NdTiO2S (P4/mmm)

NdTiO2S was derived from LaTiO2S (P4/mmm; itself made from LaTiO3 by substitution) by replacing La by Pr, then replacing Pr by Nd.

How was it computed?
The geometry is from PBE (VASP, 520 eV cutoff) under symmetry constraints. Values from the machine-learned potential MACE-MPA-0 follow a separate relaxation.

Computing times, on virtual CPUs of a shared server
Method | k-points | One run
PBE (VASP) | 10×10×8 | 2.3 min on 4 CPUs
MACE-MPA-0 | n/a | under 1 s on 1 CPU
One run is the wall time to compute the 5-atom cell from scratch, at fixed geometry with those k-points, plus any analysis of its bands, orbitals and charges, which differs between methods.

A machine-learned potential finds that this structure, once disturbed, distorts and gains at least 213 meV per atom. The density of states is a broadened average over interpolated bands, and can be 20% or more from the value at the Fermi level itself. The formation energy's elemental references include the S8 molecule. PBE: The 4f electrons are frozen in the core as in Lu3+, so there are no 4f levels or moments; without U the 4f levels lie too near the Fermi level. The spins were started parallel, and another order may lie lower.

Where are the atoms?
The crystal is tetragonal (P4/mmm). Its primitive cell in fractional coordinates:
a, b, c = 3.972, 3.972, 4.812 Å; α, β, γ = 90°, 90°, 90°
O 0 0.5 0.5
O 0.5 0 0.5
S 0.5 0.5 0
Ti 0.5 0.5 0.5
Nd 0 0 0

What does the calculation predict?
Property | PBE | MACE-MPA-0
Formation energy (eV/atom) | −2.536 | −2.554
Spin moment per atom (μB) | 0.71 | n/a
Volume per atom (Å³) | 15.18 | 15.11
Bulk modulus (GPa) | n/a | 144
Density of states at E_F (states/eV per atom) | 0.92 | n/a

It has no band gap in PBE, and the states at the Fermi level are mainly Nd f.

What is known of its stability?
At 0 K, MACE-MPA-0 finds it unstable, with imaginary vibration at the zone centre (down to 187i cm⁻¹).